Relaxed structures: HfZrSn2S8

In HfZrSn2S8, every S atom was replaced by Se or Te. Each began in the structure of HfZrSn2S8, and the atoms and the lattice relaxed within its symmetry.

HfZrSn2S8 (I-4m2), relaxed in PBEsol (our DFT code):
{"group": "I-4m2", "cell": {"a": 8.32, "c": 8.044}, "sites": [["Hf", "2a", 0, 0, 0], ["S", "8i", 0, 0.1868, 0.2727], ["S", "8i", 0, 0.3116, 0.9759], ["Sn", "2b", 0, 0, 0.5], ["Sn", "2d", 0, 0.5, 0.75], ["Zr", "2c", 0, 0.5, 0.25]]}

HfZrSn2S8 (I-4m2), relaxed in GAM (VASP):
{"group": "I-4m2", "cell": {"a": 8.456, "c": 8.078}, "sites": [["Hf", "2a", 0, 0, 0], ["S", "8i", 0, 0.1863, 0.2774], ["S", "8i", 0, 0.3114, 0.9707], ["Sn", "2b", 0, 0, 0.5], ["Sn", "2d", 0, 0.5, 0.75], ["Zr", "2c", 0, 0.5, 0.25]]}

HfZrSn2S8 (I-4m2), relaxed in LDA (VASP):
{"group": "I-4m2", "cell": {"a": 8.254, "c": 8.025}, "sites": [["Hf", "2a", 0, 0, 0], ["S", "8i", 0, 0.1868, 0.2718], ["S", "8i", 0, 0.311, 0.9764], ["Sn", "2b", 0, 0, 0.5], ["Sn", "2d", 0, 0.5, 0.75], ["Zr", "2c", 0, 0.5, 0.25]]}

HfZrSn2S8 (I-4m2), relaxed in r2SCAN+SOC (our DFT code):
{"group": "I-4m2", "cell": {"a": 8.391, "c": 8.077}, "sites": [["Hf", "2a", 0, 0, 0], ["S", "8i", 0, 0.1868, 0.2766], ["S", "8i", 0, 0.3113, 0.9718], ["Sn", "2b", 0, 0, 0.5], ["Sn", "2d", 0, 0.5, 0.75], ["Zr", "2c", 0, 0.5, 0.25]]}

HfZrSn2S8 (I-4m2), relaxed in rev-vdW-DF2 (CP2K):
{"group": "I-4m2", "cell": {"a": 8.353, "c": 8.178}, "sites": [["Hf", "2a", 0, 0, 0], ["S", "8i", 0, 0.1878, 0.2735], ["S", "8i", 0, 0.3106, 0.9752], ["Sn", "2b", 0, 0, 0.5], ["Sn", "2d", 0, 0.5, 0.75], ["Zr", "2c", 0, 0.5, 0.25]]}

HfZrSn2Se8 (I-4m2), unstable to distortion according to a learned potential, relaxed in PBEsol (our DFT code):
{"group": "I-4m2", "cell": {"a": 8.726, "c": 8.522}, "sites": [["Hf", "2a", 0, 0, 0], ["Se", "8i", 0, 0.1875, 0.2721], ["Se", "8i", 0, 0.311, 0.9766], ["Sn", "2b", 0, 0, 0.5], ["Sn", "2d", 0, 0.5, 0.75], ["Zr", "2c", 0, 0.5, 0.25]]}

HfZrSn2Se8 (I-4m2), unstable to distortion according to a learned potential, relaxed in GAM (VASP):
{"group": "I-4m2", "cell": {"a": 8.959, "c": 8.642}, "sites": [["Hf", "2a", 0, 0, 0], ["Se", "8i", 0, 0.187, 0.274], ["Se", "8i", 0, 0.3109, 0.9743], ["Sn", "2b", 0, 0, 0.5], ["Sn", "2d", 0, 0.5, 0.75], ["Zr", "2c", 0, 0.5, 0.25]]}

HfZrSn2Se8 (I-4m2), unstable to distortion according to a learned potential, relaxed in LDA (VASP):
{"group": "I-4m2", "cell": {"a": 8.655, "c": 8.487}, "sites": [["Hf", "2a", 0, 0, 0], ["Se", "8i", 0, 0.1874, 0.2716], ["Se", "8i", 0, 0.3106, 0.9767], ["Sn", "2b", 0, 0, 0.5], ["Sn", "2d", 0, 0.5, 0.75], ["Zr", "2c", 0, 0.5, 0.25]]}

HfZrSn2Se8 (I-4m2), unstable to distortion according to a learned potential, relaxed in HSE06 (our DFT code):
{"group": "I-4m2", "cell": {"a": 8.796, "c": 8.503}, "sites": [["Hf", "2a", 0, 0, 0], ["Se", "8i", 0, 0.187, 0.2753], ["Se", "8i", 0, 0.312, 0.9738], ["Sn", "2b", 0, 0, 0.5], ["Sn", "2d", 0, 0.5, 0.75], ["Zr", "2c", 0, 0.5, 0.25]]}

HfZrSn2Se8 (I-4m2), unstable to distortion according to a learned potential, relaxed in rev-vdW-DF2 (CP2K):
{"group": "I-4m2", "cell": {"a": 8.804, "c": 8.693}, "sites": [["Hf", "2a", 0, 0, 0], ["Se", "8i", 0, 0.1883, 0.272], ["Se", "8i", 0, 0.31, 0.9767], ["Sn", "2b", 0, 0, 0.5], ["Sn", "2d", 0, 0.5, 0.75], ["Zr", "2c", 0, 0.5, 0.25]]}

HfZrSn2Te8 (I-4m2), unstable to distortion according to a learned potential, relaxed in PBEsol (our DFT code):
{"group": "I-4m2", "cell": {"a": 9.368, "c": 9.343}, "sites": [["Hf", "2a", 0, 0, 0], ["Sn", "2b", 0, 0, 0.5], ["Sn", "2d", 0, 0.5, 0.75], ["Te", "8i", 0, 0.188, 0.2718], ["Te", "8i", 0, 0.3107, 0.977], ["Zr", "2c", 0, 0.5, 0.25]]}

HfZrSn2Te8 (I-4m2), unstable to distortion according to a learned potential, relaxed in GAM (VASP):
{"group": "I-4m2", "cell": {"a": 9.643, "c": 9.517}, "sites": [["Hf", "2a", 0, 0, 0], ["Sn", "2b", 0, 0, 0.5], ["Sn", "2d", 0, 0.5, 0.75], ["Te", "8i", 0, 0.1877, 0.2711], ["Te", "8i", 0, 0.3101, 0.9771], ["Zr", "2c", 0, 0.5, 0.25]]}

HfZrSn2Te8 (I-4m2), unstable to distortion according to a learned potential, relaxed in LDA (VASP):
{"group": "I-4m2", "cell": {"a": 9.299, "c": 9.299}, "sites": [["Hf", "2a", 0, 0, 0], ["Sn", "2b", 0, 0, 0.5], ["Sn", "2d", 0, 0.5, 0.75], ["Te", "8i", 0, 0.188, 0.2717], ["Te", "8i", 0, 0.3102, 0.9768], ["Zr", "2c", 0, 0.5, 0.25]]}

HfZrSn2Te8 (I-4m2), unstable to distortion according to a learned potential, relaxed in r2SCAN+SOC (our DFT code):
{"group": "I-4m2", "cell": {"a": 9.496, "c": 9.361}, "sites": [["Hf", "2a", 0, 0, 0], ["Sn", "2b", 0, 0, 0.5], ["Sn", "2d", 0, 0.5, 0.75], ["Te", "8i", 0, 0.1884, 0.2747], ["Te", "8i", 0, 0.3099, 0.974], ["Zr", "2c", 0, 0.5, 0.25]]}

HfZrSn2Te8 (I-4m2), unstable to distortion according to a learned potential, relaxed in HSE06 (our DFT code):
{"group": "I-4m2", "cell": {"a": 9.465, "c": 9.285}, "sites": [["Hf", "2a", 0, 0, 0], ["Sn", "2b", 0, 0, 0.5], ["Sn", "2d", 0, 0.5, 0.75], ["Te", "8i", 0, 0.188, 0.2751], ["Te", "8i", 0, 0.3111, 0.9741], ["Zr", "2c", 0, 0.5, 0.25]]}

HfZrSn2Te8 (I-4m2), unstable to distortion according to a learned potential, relaxed in rev-vdW-DF2 (CP2K):
{"group": "I-4m2", "cell": {"a": 9.499, "c": 9.587}, "sites": [["Hf", "2a", 0, 0, 0], ["Sn", "2b", 0, 0, 0.5], ["Sn", "2d", 0, 0.5, 0.75], ["Te", "8i", 0, 0.1898, 0.2731], ["Te", "8i", 0, 0.3092, 0.9762], ["Zr", "2c", 0, 0.5, 0.25]]}

HfZrSn2Se8 (I-4m2), held on the lattice of HfZrSn2S8, relaxed in r2SCAN (our DFT code):
{"group": "I-4m2", "cell": {"a": 8.393, "c": 8.078}, "sites": [["Hf", "2a", 0, 0, 0], ["Se", "8i", 0, 0.19, 0.2773], ["Se", "8i", 0, 0.3084, 0.9713], ["Sn", "2b", 0, 0, 0.5], ["Sn", "2d", 0, 0.5, 0.75], ["Zr", "2c", 0, 0.5, 0.25]]}

HfZrSn2Se8 (I-4m2), held on the lattice of HfZrSn2S8, relaxed in PBEsol (our DFT code):
{"group": "I-4m2", "cell": {"a": 8.321, "c": 8.043}, "sites": [["Hf", "2a", 0, 0, 0], ["Se", "8i", 0, 0.19, 0.2749], ["Se", "8i", 0, 0.3086, 0.9739], ["Sn", "2b", 0, 0, 0.5], ["Sn", "2d", 0, 0.5, 0.75], ["Zr", "2c", 0, 0.5, 0.25]]}

HfZrSn2Se8 (I-4m2), held on the lattice of HfZrSn2S8, relaxed in GAM (VASP):
{"group": "I-4m2", "cell": {"a": 8.456, "c": 8.077}, "sites": [["Hf", "2a", 0, 0, 0], ["Se", "8i", 0, 0.1899, 0.2762], ["Se", "8i", 0, 0.3082, 0.9722], ["Sn", "2b", 0, 0, 0.5], ["Sn", "2d", 0, 0.5, 0.75], ["Zr", "2c", 0, 0.5, 0.25]]}

HfZrSn2Se8 (I-4m2), held on the lattice of HfZrSn2S8, relaxed in LDA (VASP):
{"group": "I-4m2", "cell": {"a": 8.254, "c": 8.024}, "sites": [["Hf", "2a", 0, 0, 0], ["Se", "8i", 0, 0.1898, 0.2742], ["Se", "8i", 0, 0.3084, 0.9743], ["Sn", "2b", 0, 0, 0.5], ["Sn", "2d", 0, 0.5, 0.75], ["Zr", "2c", 0, 0.5, 0.25]]}

HfZrSn2Se8 (I-4m2), held on the lattice of HfZrSn2S8, relaxed in HSE06 (our DFT code):
{"group": "I-4m2", "cell": {"a": 8.383, "c": 8.041}, "sites": [["Hf", "2a", 0, 0, 0], ["Se", "8i", 0, 0.1899, 0.2772], ["Se", "8i", 0, 0.3091, 0.972], ["Sn", "2b", 0, 0, 0.5], ["Sn", "2d", 0, 0.5, 0.75], ["Zr", "2c", 0, 0.5, 0.25]]}

HfZrSn2Se8 (I-4m2), held on the lattice of HfZrSn2S8, relaxed in rev-vdW-DF2 (CP2K):
{"group": "I-4m2", "cell": {"a": 8.354, "c": 8.177}, "sites": [["Hf", "2a", 0, 0, 0], ["Se", "8i", 0, 0.1898, 0.2751], ["Se", "8i", 0, 0.3086, 0.9737], ["Sn", "2b", 0, 0, 0.5], ["Sn", "2d", 0, 0.5, 0.75], ["Zr", "2c", 0, 0.5, 0.25]]}
